Relaxed structures: Hf2V2C3N

One point defect at a time was put into Hf2V2C3N: V vacancy (next to 4 C and 2 N); H interstitial. The perfect cell has 32 atoms. Its lattice was held, and the atoms relaxed.

Hf2V2C3N (Pmmm), relaxed in r2SCAN:
{"group": "Pmmm", "cell": {"a": 3.11, "b": 4.416, "c": 6.217}, "sites": [["C", "1d", 0.5, 0, 0.5], ["C", "2r", 0, 0.5, 0.2482], ["Hf", "2q", 0, 0, 0.2494], ["N", "1b", 0.5, 0, 0], ["V", "1f", 0.5, 0.5, 0], ["V", "1h", 0.5, 0.5, 0.5]]}

Hf2V2C3N (Pmmm), relaxed in PBEsol:
{"group": "Pmmm", "cell": {"a": 3.092, "b": 4.373, "c": 6.182}, "sites": [["C", "1d", 0.5, 0, 0.5], ["C", "2r", 0, 0.5, 0.2486], ["Hf", "2q", 0, 0, 0.2491], ["N", "1b", 0.5, 0, 0], ["V", "1f", 0.5, 0.5, 0], ["V", "1h", 0.5, 0.5, 0.5]]}

Hf2V2C3N (Pmmm), relaxed in r2SCAN+SOC:
{"group": "Pmmm", "cell": {"a": 3.108, "b": 4.413, "c": 6.214}, "sites": [["C", "1d", 0.5, 0, 0.5], ["C", "2r", 0, 0.5, 0.2482], ["Hf", "2q", 0, 0, 0.2494], ["N", "1b", 0.5, 0, 0], ["V", "1f", 0.5, 0.5, 0], ["V", "1h", 0.5, 0.5, 0.5]]}

A neutral V vacancy (next to 4 C and 2 N) in Hf2V2C3N (Pmmm), 32-atom cell, relaxed in r2SCAN:
{"group": "Fmmm", "cell": {"a": 8.831, "b": 12.434, "c": 12.438}, "sites": [["C", "8e", 0.25, 0.25, 0], ["C", "8f", 0.25, 0.25, 0.25], ["C", "16m", 0, 0.1258, 0.1245], ["C", "16m", 0, 0.1284, 0.3671], ["Hf", "32p", 0.2483, 0.1237, 0.376], ["N", "8d", 0.25, 0, 0.25], ["N", "8g", 0.2287, 0, 0], ["V", "4a", 0, 0, 0], ["V", "8c", 0, 0.25, 0.25], ["V", "8h", 0, 0.2483, 0.5], ["V", "8i", 0, 0, 0.2584]]}

A neutral V vacancy (next to 4 C and 2 N) in Hf2V2C3N (Pmmm), 32-atom cell, relaxed in PBEsol:
{"group": "Fmmm", "cell": {"a": 8.747, "b": 12.364, "c": 12.367}, "sites": [["C", "8e", 0.25, 0.25, 0], ["C", "8f", 0.25, 0.25, 0.25], ["C", "16m", 0, 0.1252, 0.1251], ["C", "16m", 0, 0.1292, 0.3685], ["Hf", "32p", 0.2484, 0.1235, 0.3759], ["N", "8d", 0.25, 0, 0.25], ["N", "8g", 0.2301, 0, 0], ["V", "4a", 0, 0, 0], ["V", "8c", 0, 0.25, 0.25], ["V", "8h", 0, 0.2478, 0.5], ["V", "8i", 0, 0, 0.2554]]}

A neutral V vacancy (next to 4 C and 2 N) in Hf2V2C3N (Pmmm), 32-atom cell, relaxed in r2SCAN+SOC:
{"group": "Fmmm", "cell": {"a": 8.825, "b": 12.429, "c": 12.433}, "sites": [["C", "8e", 0.25, 0.25, 0], ["C", "8f", 0.25, 0.25, 0.25], ["C", "16m", 0, 0.1259, 0.1242], ["C", "16m", 0, 0.1281, 0.3669], ["Hf", "32p", 0.2482, 0.1237, 0.376], ["N", "8d", 0.25, 0, 0.25], ["N", "8g", 0.2293, 0, 0], ["V", "4a", 0, 0, 0], ["V", "8c", 0, 0.25, 0.25], ["V", "8h", 0, 0.249, 0.5], ["V", "8i", 0, 0, 0.2583]]}

A neutral H interstitial in Hf2V2C3N (Pmmm), 32-atom cell, relaxed in r2SCAN:
{"group": "Fmm2", "cell": {"a": 8.831, "b": 12.438, "c": 12.434}, "sites": [["C", "8b", 0.25, 0.25, 0.128], ["C", "8c", 0, 0.1177, 0.2566], ["C", "8c", 0, 0.1249, 0.7555], ["C", "8c", 0, 0.1256, 0.5074], ["C", "8c", 0, 0.1259, 0.9991], ["C", "8d", 0.2476, 0, 0.1284], ["H", "4a", 0, 0, 0.2576], ["Hf", "16e", 0.2462, 0.1251, 0.2534], ["Hf", "16e", 0.2497, 0.1253, 0.5032], ["N", "8b", 0.25, 0.25, 0.3776], ["N", "8d", 0.2447, 0, 0.3797], ["V", "4a", 0, 0, 0.111], ["V", "4a", 0, 0, 0.4078], ["V", "4a", 0, 0, 0.6418], ["V", "4a", 0, 0, 0.8797], ["V", "8c", 0, 0.2384, 0.8731], ["V", "8c", 0, 0.2454, 0.6201]]}

A neutral H interstitial in Hf2V2C3N (Pmmm), 32-atom cell, relaxed in PBEsol:
{"group": "Fmm2", "cell": {"a": 8.747, "b": 12.367, "c": 12.364}, "sites": [["C", "8b", 0.25, 0.25, 0.1284], ["C", "8c", 0, 0.1181, 0.2563], ["C", "8c", 0, 0.1254, 0.9995], ["C", "8c", 0, 0.1255, 0.7549], ["C", "8c", 0, 0.1258, 0.5071], ["C", "8d", 0.2479, 0, 0.1281], ["H", "4a", 0, 0, 0.2562], ["Hf", "16e", 0.2474, 0.1251, 0.2537], ["Hf", "16e", 0.2498, 0.1254, 0.503], ["N", "8b", 0.25, 0.25, 0.3779], ["N", "8d", 0.2456, 0, 0.3795], ["V", "4a", 0, 0, 0.1094], ["V", "4a", 0, 0, 0.405], ["V", "4a", 0, 0, 0.6383], ["V", "4a", 0, 0, 0.8769], ["V", "8c", 0, 0.2408, 0.876], ["V", "8c", 0, 0.2452, 0.6235]]}

A neutral H interstitial in Hf2V2C3N (Pmmm), 32-atom cell, relaxed in r2SCAN+SOC:
{"group": "Fmm2", "cell": {"a": 8.825, "b": 12.433, "c": 12.429}, "sites": [["C", "8b", 0.25, 0.25, 0.1278], ["C", "8c", 0, 0.1177, 0.2566], ["C", "8c", 0, 0.1248, 0.7556], ["C", "8c", 0, 0.1258, 0.5073], ["C", "8c", 0, 0.1262, 0.9992], ["C", "8d", 0.2479, 0, 0.1285], ["H", "4a", 0, 0, 0.2583], ["Hf", "16e", 0.2465, 0.1252, 0.2534], ["Hf", "16e", 0.2496, 0.1252, 0.5031], ["N", "8b", 0.25, 0.25, 0.3775], ["N", "8d", 0.2449, 0, 0.3798], ["V", "4a", 0, 0, 0.1126], ["V", "4a", 0, 0, 0.4081], ["V", "4a", 0, 0, 0.6427], ["V", "4a", 0, 0, 0.8814], ["V", "8c", 0, 0.2389, 0.872], ["V", "8c", 0, 0.2463, 0.6187]]}
